Relaxed structures: Au3Ag2

Films of Au3Ag2 with (110) faces were cut to different thicknesses. Each has the bulk's composition, and bare surfaces. Indices refer to the conventional cell of the ordered crystal (I4/mmm). On the cubic axes of the simpler crystal in which Ag and Au aren't told apart, (110) is of the type {100}. The in-plane lattice was held at the bulk's, and all atoms relaxed.

The (110) surface of Au3Ag2 (I4/mmm), 4.0 Å film, relaxed in r2SCAN:
10
Lattice="10.4883 -0.0269 0 -0.7967 4.0367 0 0 0 15.0243" pbc="T T F"
Ag 2.032 0.401 6.488
Au 6.043 1.193 6.511
Au -0.398 2.018 6.536
Au 3.648 2.817 6.511
Ag 7.659 3.609 6.488
Au 0 0 8.488
Au 4.047 0.799 8.513
Ag 8.058 1.59 8.536
Ag 1.634 2.419 8.536
Au 5.645 3.211 8.513

The (110) surface of Au3Ag2 (I4/mmm), 4.0 Å film, relaxed in PBEsol:
10
Lattice="10.4539 0 0 -0.784 3.972 0 0 0 15.0243" pbc="T T F"
Ag 2.025 0.4 6.504
Au 6.026 1.189 6.524
Au -0.392 1.986 6.548
Au 3.644 2.783 6.524
Ag 7.645 3.572 6.504
Au 0 0 8.476
Au 4.036 0.797 8.501
Ag 8.037 1.586 8.52
Ag 1.633 2.386 8.52
Au 5.634 3.175 8.501

The (110) surface of Au3Ag2 (I4/mmm), 6.1 Å film, relaxed in r2SCAN:
15
Lattice="10.4883 -0.0269 0 -0.7967 4.0367 0 0 0 17.0485" pbc="T T F"
Ag 2.027 0.4 6.449
Ag 7.664 3.61 6.449
Au 6.028 1.19 6.52
Au 3.663 2.82 6.52
Au -0.398 2.018 6.569
Au 0 0 8.524
Au 3.98 0.786 8.524
Ag 8.048 1.589 8.524
Ag 1.643 2.421 8.524
Au 5.712 3.224 8.524
Au 6.028 1.19 10.529
Au -0.398 2.018 10.479
Au 3.663 2.82 10.529
Ag 2.027 0.4 10.599
Ag 7.664 3.61 10.599

The (110) surface of Au3Ag2 (I4/mmm), 6.1 Å film, relaxed in PBEsol:
15
Lattice="10.4539 0 0 -0.784 3.972 0 0 0 17.0485" pbc="T T F"
Ag 2.017 0.398 6.482
Au 6.013 1.187 6.547
Au 3.657 2.785 6.547
Ag 7.653 3.574 6.482
Au -0.392 1.986 6.586
Au 0 0 8.524
Au 3.974 0.784 8.524
Ag 8.032 1.585 8.524
Ag 1.637 2.387 8.524
Au 5.696 3.188 8.524
Au 6.013 1.187 10.502
Au -0.392 1.986 10.462
Au 3.657 2.785 10.502
Ag 2.017 0.398 10.566
Ag 7.653 3.574 10.566

The (110) surface of Au3Ag2 (I4/mmm), 8.1 Å film, relaxed in r2SCAN:
20
Lattice="10.4883 -0.0269 0 -0.7967 4.0367 0 0 0 19.0728" pbc="T T F"
Ag 2.031 0.401 6.426
Ag 7.661 3.609 6.426
Au 6.024 1.189 6.524
Au -0.398 2.018 6.521
Au 3.667 2.821 6.524
Au 0 0 8.509
Au 3.987 0.787 8.53
Ag 8.081 1.595 8.485
Ag 1.61 2.415 8.485
Au 5.705 3.223 8.53
Au 6.103 1.205 10.543
Au 3.588 2.805 10.543
Ag 2.009 0.396 10.587
Au -0.398 2.018 10.564
Ag 7.683 3.613 10.587
Au 4.066 0.802 12.549
Au 5.626 3.207 12.549
Au 0 0 12.552
Ag 8.059 1.591 12.647
Ag 1.633 2.419 12.647

The (110) surface of Au3Ag2 (I4/mmm), 8.1 Å film, relaxed in PBEsol:
20
Lattice="10.4539 0 0 -0.784 3.972 0 0 0 19.0728" pbc="T T F"
Ag 2.021 0.399 6.474
Ag 7.648 3.573 6.474
Au 6.009 1.186 6.552
Au -0.392 1.986 6.564
Au 3.661 2.786 6.552
Au 0 0 8.522
Au 3.986 0.787 8.536
Ag 8.054 1.59 8.502
Ag 1.616 2.382 8.502
Au 5.683 3.185 8.536
Au 6.075 1.199 10.537
Au 3.594 2.773 10.537
Ag 2.008 0.396 10.571
Au -0.392 1.986 10.55
Ag 7.662 3.576 10.571
Au 0 0 12.509
Au 4.053 0.8 12.52
Au 5.617 3.172 12.52
Ag 8.04 1.587 12.599
Ag 1.629 2.385 12.599
